Orthorhombic NbV3C4 from first principles

NbV3C4 was built from NbTi3C4 (Pmmm; itself made from TiC by substitution) by replacing Ti by V.

How was it computed?
Structure relaxed by r2SCAN in our DFT code. Also run on that structure: the hybrid HSE06 (our DFT code). Relaxed separately: PBEsol (our DFT code) and the machine-learned potential MACE-MPA-0.

Computing times, on virtual CPUs of a shared AMD EPYC server
Method | k-points | One run
r2SCAN (our DFT code) | 13×9×6 | 49 s on 1 CPU
PBEsol (our DFT code) | 13×9×6 | 35 s on 1 CPU
SCAN (GPAW) | 13×9×6 | not given
HSE06 (our DFT code) | 11×7×5 | 37 s on 4 CPUs
HISS (our DFT code) | 11×7×5 | 39 s on 4 CPUs
MACE-MPA-0 | n/a | under 1 s on 1 CPU
One run is the wall time to compute the 8-atom cell from scratch, at fixed geometry with those k-points, plus any analysis of its bands, orbitals and charges, which differs between methods.

The formation energy's elemental references include diamond-cubic C. HSE06 tends to make a metal's bands too wide and its moments too large, so a GGA is often nearer to measurement. The density of states is a broadened average over interpolated bands, and can be 20% or more from the value at the Fermi level itself.

What does the calculation predict?
Property | Method and value
Formation energy (eV/atom) | r2SCAN gives −0.567, PBEsol gives −0.509, MACE-MPA-0 gives −0.433
Volume per atom (Å³) | r2SCAN gives 9.57, PBEsol gives 9.37, MACE-MPA-0 gives 9.63
Bulk modulus (GPa) | PBEsol gives 320, MACE-MPA-0 gives 321
Density of states at E_F (states/eV per atom) | r2SCAN gives 0.50, HSE06 gives 0.38, PBEsol gives 0.51
Shear modulus (GPa) | PBEsol gives 219, MACE-MPA-0 gives 183
Debye temperature from elasticity (K) | PBEsol gives 907, MACE-MPA-0 gives 836
Highest phonon at Γ (cm⁻¹) | PBEsol gives 730, MACE-MPA-0 gives 682

It has no band gap in r2SCAN, and the states at the Fermi level are mainly V d. It has none in HSE06 or HISS either.

What is known of its stability?
At 0 K, PBEsol finds an imaginary vibration in a supercell of 192 atoms, which may only come from too few k-points, though PBEsol in the program GPAW finds no imaginary vibration at the zone centre.

Where are the atoms?
The crystal is orthorhombic, Pmmm (No. 47), with a = 3.005 Å, b = 4.244 Å, c = 6.001 Å. Its sites are C 1e (0, 1/2, 0), 2s (1/2, 0, 0.237), 1g (0, 1/2, 1/2); V 1a (0, 0, 0), 2t (1/2, 1/2, 0.239); Nb 1c (0, 0, 1/2).